Computed properties of Cs2PdH6 (Fm-3m)

Cs2PdH6 was derived from Na2PdH6 (Fm-3m) by replacing Na by Cs.

How was it computed?
We optimised the atoms and lattice with plane-wave r2SCAN in our DFT code, keeping the symmetry. We then ran the hybrid HSE06 (Quantum ESPRESSO) on the result. For comparison we relaxed it with PBEsol (VASP) and the machine-learned potential PET-OMAD-S.

Computing times, on virtual CPUs of a shared AMD EPYC server
Method | k-points | One run
r2SCAN (our DFT code) | 6×6×6 | 19 s on 1 CPU
PBEsol (VASP) | 6×6×6 | not given
r2SCAN+SOC (VASP) | 6×6×6 | not given
MS1 (VASP) | 6×6×6 | not given
sX-LDA (VASP) | 3×3×3 | not given
HSE06 (Quantum ESPRESSO) | 3×3×3 | not given
HSE06+BSE (VASP) | 6×6×6 | not given
PET-OMAD-S | n/a | under 1 s on 1 CPU
PBEsol+DMFT (w2dynamics) | 8×8×8 | not given
One run is the wall time to compute the 9-atom cell from scratch, at fixed geometry with those k-points, plus any analysis of its bands, orbitals and charges, which differs between methods. The time of a method with +BSE in its name includes its semilocal bands and screening, but not the run whose gap it borrows. DMFT's k-points and times are for primitive cells, which can have fewer atoms, and one run covers its bands and all the iterations of its loop.

The HSE06 k-mesh misses a band edge, which was reached by a step of 0.42 eV along the r2SCAN bands.

Where are the atoms?
{"space_group": "Fm-3m (No. 225)", "abc_angstrom": [9.001, 9.001, 9.001], "angles": [90, 90, 90], "sites": [["H", "24e", 0, 0, 0.1811], ["Cs", "8c", 0.25, 0.25, 0.25], ["Pd", "4a", 0, 0, 0]]}

What is known of its stability?
At 0 K, r2SCAN finds no imaginary vibration at the zone centre.

What does the calculation predict?
Property | Method and value
Band gap (eV) | r2SCAN gives 3.75, HSE06 gives 4.38, PBEsol gives 3.32
Formation energy (eV/atom) | r2SCAN gives −0.291, PBEsol gives −0.285, PET-OMAD-S gives −0.294
Volume per atom (Å³) | r2SCAN gives 20.26, PBEsol gives 19.35, PET-OMAD-S gives 19.31
Mean static permittivity | r2SCAN gives 5.5, PBEsol gives 5.9
Bulk modulus (GPa) | PBEsol gives 14, PET-OMAD-S gives 13
Harmonic-mean electron mass (m_e) | r2SCAN gives 0.948, PBEsol gives 1.025
Harmonic-mean hole mass (m_e) | r2SCAN gives 2.08
Long-wavelength refractive index | r2SCAN gives 1.64, PBEsol gives 1.70
Shear modulus (GPa) | PBEsol gives 6, PET-OMAD-S gives 6

In r2SCAN the gap is direct; the valence edge is mainly H s; the conduction edge is mainly H s and Cs d. Dynamical mean-field theory (PBEsol+DMFT in w2dynamics; U = 5.1 eV and J = 0.7 eV on Pd d) describes the paramagnet at 600 K. Such results depend on U and J, and a gap is typically 0.6 eV off. The paramagnet is an insulator, whose states are 0% Pd d just below the gap and 11% just above. It has a gap of about 3.4 eV and no large unscreened d moment. Excitons were added by the Bethe-Salpeter equation (HSE06+BSE, in VASP), on r2SCAN bands moved rigidly to the gap of HSE06. In tests, such excitons' binding energies lay 10 to 90% above those of published calculations. The ions are held still. In a polar crystal their screening weakens the real binding, at times severalfold if it is well under 1 eV. The equation's k-mesh and limited bands can put its refractive index 5% off, or 10% near the absorption edge. HSE06's gap is often 1 to 3 eV too narrow in a wide-gap crystal, and about 1 eV in a thin film, which puts the excitons too low by as much, and an index up to 15% too high. In HSE06+BSE, the lowest direct exciton's binding energy is 1.50 eV, the lowest bright exciton's energy is 3.63 eV and the mean refractive index at 589 nm is 1.93. The binding energy counts from the smallest direct gap, and that exciton is dark or weak.